Relaxed structures: IrCo2Ni

Films of IrCo2Ni with (100) faces were cut to different thicknesses. Each has the bulk's composition, and bare surfaces. Indices refer to the conventional cell of the ordered crystal (P21/m). On the tetragonal axes of the simpler crystal in which Ni and Ir aren't told apart, (100) is of the type {100}. The in-plane lattice was held at the bulk's, and all atoms relaxed.

The (100) surface of IrCo2Ni (P21/m), 5.1 Å film, spin-polarized, relaxed in PBE (Quantum ESPRESSO):
8
Lattice="2.6117 0 0 0 7.1393 0 0 0 16.8246" pbc="T T F"
Ir 0.653 0.954 6.549
Co 0.653 4.443 6.716
Co 1.959 2.707 7.743
Ni 1.959 6.259 7.68
Ni 0.653 0.948 9.144
Co 0.653 4.501 9.082
Co 1.959 2.765 10.108
Ir 1.959 6.254 10.276

The (100) surface of IrCo2Ni (P21/m), 10.3 Å film, spin-polarized, relaxed in PBE (Quantum ESPRESSO):
16
Lattice="2.6117 0 0 0 7.1393 0 0 0 21.9588" pbc="T T F"
Ir 0.653 0.954 6.557
Co 0.653 4.444 6.693
Ni 1.959 6.245 7.683
Co 1.959 2.725 7.752
Co 0.653 4.456 9.021
Ni 0.653 0.972 9.058
Co 1.959 2.799 10.29
Ir 1.959 6.217 10.335
Ir 0.653 1.025 11.623
Co 0.653 4.443 11.669
Co 1.959 2.786 12.937
Ni 1.959 6.27 12.901
Co 0.653 4.517 14.207
Ni 0.653 0.998 14.276
Co 1.959 2.798 15.266
Ir 1.959 6.288 15.401

The (100) surface of IrCo2Ni (P21/m), 15.4 Å film, spin-polarized, relaxed in PBE (Quantum ESPRESSO):
24
Lattice="2.6117 0 0 0 7.1393 0 0 0 27.093" pbc="T T F"
Ir 0.653 0.956 6.546
Co 0.653 4.445 6.687
Co 1.959 2.727 7.747
Ni 1.959 6.246 7.68
Ni 0.653 0.978 9.047
Co 0.653 4.45 9.02
Co 1.959 2.799 10.302
Ir 1.959 6.229 10.316
Ir 0.653 1.015 11.625
Co 0.653 4.453 11.659
Co 1.959 2.799 12.947
Ni 1.959 6.262 12.915
Co 0.653 4.477 14.146
Ni 0.653 1.014 14.178
Co 1.959 2.824 15.434
Ir 1.959 6.261 15.468
Ir 0.653 1.047 16.777
Co 0.653 4.478 16.791
Ni 1.959 6.299 18.046
Co 1.959 2.827 18.073
Co 0.653 4.55 19.346
Ni 0.653 1.03 19.413
Co 1.959 2.831 20.406
Ir 1.959 6.321 20.547
